Computed properties of NbFePd4 (Cmmm)

The starting structure is a calculated one from the Alexandria database (agm003749604).

Our DFT code relaxed the cell in PBEsol, with our DFT code's soft PAW datasets, plane waves to 420 eV, Gaussian smearing of 0.1 eV. That geometry also served for the hybrid HSE06 (our DFT code) and v2-sregTM (VASP). A copy was also relaxed with the machine-learned potential MACE-MPA-0.

Computing times, on virtual CPUs of a shared AMD EPYC server
Method | k-points | One run
PBEsol (our DFT code) | 8×8×3 | 1.8 min on 1 CPU
v2-sregTM (VASP) | 8×8×3 | not given
r2SCAN (VASP) | 8×8×3 | not given
HSE06 (our DFT code) | 8×8×3 | 2 min on 16 CPUs
MACE-MPA-0 | n/a | under 1 s on 1 CPU
PBEsol+DMFT (w2dynamics) | 10×10×10 | not given
One run is the wall time to compute the 12-atom cell from scratch, at fixed geometry with those k-points, plus any analysis of its bands, orbitals and charges, which differs between methods. DMFT's k-points and times are for primitive cells, which can have fewer atoms, and one run covers its bands and all the iterations of its loop.

HSE06 tends to make a metal's bands too wide and its moments too large, so a GGA is often nearer to measurement. v2-sregTM is a simplified and regularised form of Tao and Mo's meta-GGA. The density of states is a broadened average over interpolated bands, and can be 20% or more from the value at the Fermi level itself. Bulk NbFePd4 was computed with one antiparallel order, which can lower its symmetry. At its relaxed geometry under PBEsol, the parallel order ends about 20 meV per magnetic atom higher, and no other order was tried.

data_NbFePd4
_symmetry_space_group_name_H-M 'Cmmm'
_symmetry_Int_Tables_number 65
_cell_length_a 3.858
_cell_length_b 11.561
_cell_length_c 3.871
_cell_angle_alpha 90
_cell_angle_beta 90
_cell_angle_gamma 90
loop_
_atom_site_label
_atom_site_fract_x
_atom_site_fract_y
_atom_site_fract_z
Fe1 0 0.5 0.5
Nb1 0 0 0
Pd1 0 0.3409 0
Pd2 0 0.1619 0.5

At 0 K, MACE-MPA-0 finds no imaginary vibration in a supercell of 48 atoms.

Property | Method and value
Formation energy (eV/atom) | PBEsol gives −0.276, MACE-MPA-0 gives −0.255
Volume per atom (Å³) | PBEsol gives 14.39, MACE-MPA-0 gives 15.13
Bulk modulus (GPa) | MACE-MPA-0 gives 159
Density of states within 0.4 eV of E_F (states/eV per atom) | PBEsol gives 0.71, HSE06 gives 0.45, v2-sregTM gives 0.64

It has no band gap in PBEsol, and the states at the Fermi level are mainly Pd d and Fe d. It has none in HSE06 either. Dynamical mean-field theory (PBEsol+DMFT in w2dynamics; U = 6.6 eV and J = 0.82 eV on Fe d; U = 3 eV and J = 0.48 eV on Nb d; U = 5.1 eV and J = 0.7 eV on Pd d) describes the paramagnet at 600 K. Such results depend on U and J. The paramagnet is a bad metal, in which d electrons of Fe scatter too strongly to form quasiparticles, so it has no mass enhancement. It has unscreened d moments of up to 2.0 μB.